Tb6Y4CoAl3 (P63/mmc)

The starting structure is that of Y10RuAl3 (P63/mmc), with the Y on one of its sites replaced by Tb, and Ru replaced by Co.

VASP relaxed the atoms and the lattice in PBE, with PBE PAW potentials (Al, Co, Y_sv, Tb_3), a 520 eV cutoff, Gaussian smearing of 0.1 eV and 3×3×3 k-points along the computed cell's own vectors. The spins are collinear and spin–orbit coupling is left out, so no moment has an orbital part. An atom's moment is the part within a sphere round it, so the atoms' moments needn't add up to the cell's.

Computing times, on virtual CPUs of a shared server
Method | k-points | Work | Runs | Total CPU time
PBE (VASP) | 3×3×3 | 1 cell of 28 atoms, relaxed | 3 | 2.9 h
A total includes any relaxation, mostly from another method's geometry, and further runs for band edges, spin states, other properties or references, whose cells and meshes can differ.

The 4f electrons of Tb are frozen in the core, as in Tb³⁺, so no computed moment includes theirs. By Hund's rules the free ion has 9 μB, from spin and orbit together, and a crystal's field can lower that. The PBE formation energy is against the pure elements, each relaxed by the same method, and has no fitted corrections. In a test on known compounds, such values lay typically 0.05 eV per atom from measured enthalpies, and over 0.18 in one case of ten. It doesn't show whether the crystal is stable against other compounds.

The crystal is hexagonal, P63/mmc (No. 194), with a = 9.515 Å, c = 9.654 Å. These and the sites are of the conventional cell, and the computed one has 28 atoms.

Element | Site | Position | Spin moment in PBE, without the 4f electrons of Tb (μB)
Al | 6h | 0.2214, 0.1107, 1/4 | 0.00
Co | 2c | 1/3, 2/3, 1/4 | 0.00
Y | 6h | 0.5423, 0.0846, 1/4 | 0.00
Y | 2a | 0, 0, 0 | 0.00
Tb | 12k | 0.2091, 0.4182, 0.0631 | 0.00

Net spin moment of the 28-atom cell, without the 4f electrons of Tb: PBE gives 0.00 μB
Formation energy: PBE gives −0.248 eV/atom
Volume: PBE gives 27.03 Å³ per atom

In PBE the state given has no atom with a moment of 0.1 μB or more, and no gap or one of under 0.1 eV. Its spins started with sizes of 2.5 μB on Co. The crystal was first relaxed from a start with parallel spins, and one other pattern of signs was then tried at that geometry. That ended with much the same moments as the first. An order that wasn't tried may lie lower. The relaxation kept the symmetry of the atoms and their starting spins. Any distortions of under 0.02 Å were then averaged out.